Relaxed structures: KTe

Biaxial strain was applied to KTe in the (001) plane. Positive strain is tensile. The atoms and the rest of the lattice relaxed, so that the only stress is the imposed one.

KTe (Pbam), relaxed in LDA (VASP):
{"group": "Pbam", "cell": {"a": 5.312, "b": 10.371, "c": 4.652}, "sites": [["K", "4g", 0.1782, 0.1306, 0], ["Te", "4h", 0.1568, 0.387, 0.5]]}

KTe (Pbam), -0.8% biaxial strain in the (001) plane, relaxed in r2SCAN (our DFT code):
{"group": "Pbam", "cell": {"a": 5.579, "b": 10.736, "c": 4.757}, "sites": [["K", "4g", 0.1772, 0.1321, 0], ["Te", "4h", 0.1494, 0.3922, 0.5]]}

KTe (Pbam), -0.8% biaxial strain in the (001) plane, relaxed in PBEsol (our DFT code):
{"group": "Pbam", "cell": {"a": 5.414, "b": 10.492, "c": 4.743}, "sites": [["K", "4g", 0.1806, 0.1312, 0], ["Te", "4h", 0.1541, 0.3885, 0.5]]}

KTe (Pbam), -0.8% biaxial strain in the (001) plane, relaxed in LDA (VASP):
{"group": "Pbam", "cell": {"a": 5.269, "b": 10.29, "c": 4.673}, "sites": [["K", "4g", 0.1796, 0.1303, 0], ["Te", "4h", 0.1587, 0.3862, 0.5]]}

KTe (Pbam), -0.8% biaxial strain in the (001) plane, relaxed in r2SCAN+D3(BJ) (our DFT code):
{"group": "Pbam", "cell": {"a": 5.479, "b": 10.606, "c": 4.714}, "sites": [["K", "4g", 0.1748, 0.132, 0], ["Te", "4h", 0.1516, 0.3907, 0.5]]}

KTe (Pbam), -1.6% biaxial strain in the (001) plane, relaxed in r2SCAN (our DFT code):
{"group": "Pbam", "cell": {"a": 5.534, "b": 10.649, "c": 4.775}, "sites": [["K", "4g", 0.178, 0.1319, 0], ["Te", "4h", 0.1509, 0.3913, 0.5]]}

KTe (Pbam), -1.6% biaxial strain in the (001) plane, relaxed in PBEsol (our DFT code):
{"group": "Pbam", "cell": {"a": 5.37, "b": 10.408, "c": 4.764}, "sites": [["K", "4g", 0.1822, 0.1308, 0], ["Te", "4h", 0.1561, 0.3876, 0.5]]}

KTe (Pbam), -1.6% biaxial strain in the (001) plane, relaxed in LDA (VASP):
{"group": "Pbam", "cell": {"a": 5.226, "b": 10.207, "c": 4.696}, "sites": [["K", "4g", 0.1815, 0.1299, 0], ["Te", "4h", 0.1609, 0.3854, 0.5]]}

KTe (Pbam), -1.6% biaxial strain in the (001) plane, relaxed in r2SCAN+D3(BJ) (our DFT code):
{"group": "Pbam", "cell": {"a": 5.435, "b": 10.52, "c": 4.734}, "sites": [["K", "4g", 0.176, 0.1317, 0], ["Te", "4h", 0.1532, 0.3899, 0.5]]}

KTe (Pbam), -2.4% biaxial strain in the (001) plane, relaxed in r2SCAN (our DFT code):
{"group": "Pbam", "cell": {"a": 5.489, "b": 10.563, "c": 4.794}, "sites": [["K", "4g", 0.179, 0.1316, 0], ["Te", "4h", 0.1525, 0.3905, 0.5]]}

KTe (Pbam), -2.4% biaxial strain in the (001) plane, relaxed in PBEsol (our DFT code):
{"group": "Pbam", "cell": {"a": 5.326, "b": 10.323, "c": 4.785}, "sites": [["K", "4g", 0.1839, 0.1305, 0], ["Te", "4h", 0.1582, 0.3868, 0.5]]}

KTe (Pbam), -2.4% biaxial strain in the (001) plane, relaxed in LDA (VASP):
{"group": "Pbam", "cell": {"a": 5.184, "b": 10.124, "c": 4.719}, "sites": [["K", "4g", 0.1835, 0.1296, 0], ["Te", "4h", 0.1633, 0.3846, 0.5]]}

KTe (Pbam), -2.4% biaxial strain in the (001) plane, relaxed in r2SCAN+D3(BJ) (our DFT code):
{"group": "Pbam", "cell": {"a": 5.391, "b": 10.434, "c": 4.754}, "sites": [["K", "4g", 0.1774, 0.1314, 0], ["Te", "4h", 0.155, 0.3891, 0.5]]}

KTe (Pbam), -2.4% biaxial strain in the (001) plane, other dimensions held, relaxed in r2SCAN (our DFT code):
{"group": "Pbam", "cell": {"a": 5.489, "b": 10.563, "c": 4.741}, "sites": [["K", "4g", 0.1766, 0.1319, 0], ["Te", "4h", 0.1522, 0.3906, 0.5]]}

KTe (Pbam), -2.4% biaxial strain in the (001) plane, other dimensions held, relaxed in PBEsol (our DFT code):
{"group": "Pbam", "cell": {"a": 5.326, "b": 10.323, "c": 4.723}, "sites": [["K", "4g", 0.1811, 0.1307, 0], ["Te", "4h", 0.1578, 0.387, 0.5]]}

KTe (Pbam), -2.4% biaxial strain in the (001) plane, other dimensions held, relaxed in LDA (VASP):
{"group": "Pbam", "cell": {"a": 5.184, "b": 10.124, "c": 4.651}, "sites": [["K", "4g", 0.1808, 0.1297, 0], ["Te", "4h", 0.1626, 0.3848, 0.5]]}

KTe (Pbam), -2.4% biaxial strain in the (001) plane, other dimensions held, relaxed in r2SCAN+D3(BJ) (our DFT code):
{"group": "Pbam", "cell": {"a": 5.391, "b": 10.434, "c": 4.696}, "sites": [["K", "4g", 0.175, 0.1316, 0], ["Te", "4h", 0.1546, 0.3892, 0.5]]}
